Relaxed structures: Zn2PCl

Biaxial strain was applied to Zn2PCl in the (0001) plane. Positive strain is tensile. Indices refer to the conventional cell of the ordered crystal (P3m1). The atoms and the rest of the lattice relaxed, so that the only stress is the imposed one.

Zn2PCl (P3m1), -1.2% biaxial strain in the (0001) plane, relaxed in PBE+D3(BJ) (Quantum ESPRESSO):
{"group": "P3m1", "cell": {"a": 3.913, "c": 6.554}, "sites": [["Cl", "1b", "1/3", "2/3", 0.8755], ["P", "1a", 0, 0, 0.3959], ["Zn", "1a", 0, 0, 0.0517], ["Zn", "1b", "1/3", "2/3", 0.4309]]}

Zn2PCl (P3m1), -2.4% biaxial strain in the (0001) plane, relaxed in PBE+D3(BJ) (Quantum ESPRESSO):
{"group": "P3m1", "cell": {"a": 3.865, "c": 6.595}, "sites": [["Cl", "1b", "1/3", "2/3", 0.8739], ["P", "1a", 0, 0, 0.3938], ["Zn", "1a", 0, 0, 0.0519], ["Zn", "1b", "1/3", "2/3", 0.4344]]}

Zn2PCl (P3m1), -3.6% biaxial strain in the (0001) plane, relaxed in PBE+D3(BJ) (Quantum ESPRESSO):
{"group": "P3m1", "cell": {"a": 3.818, "c": 6.639}, "sites": [["Cl", "1b", "1/3", "2/3", 0.872], ["P", "1a", 0, 0, 0.3912], ["Zn", "1a", 0, 0, 0.0521], ["Zn", "1b", "1/3", "2/3", 0.4388]]}

Zn2PCl (P3m1), -3.6% biaxial strain in the (0001) plane, other dimensions held, relaxed in PBE+D3(BJ) (Quantum ESPRESSO):
{"group": "P3m1", "cell": {"a": 3.818, "c": 6.513}, "sites": [["Cl", "1b", "1/3", "2/3", 0.8693], ["P", "1a", 0, 0, 0.3941], ["Zn", "1a", 0, 0, 0.0497], ["Zn", "1b", "1/3", "2/3", 0.4408]]}
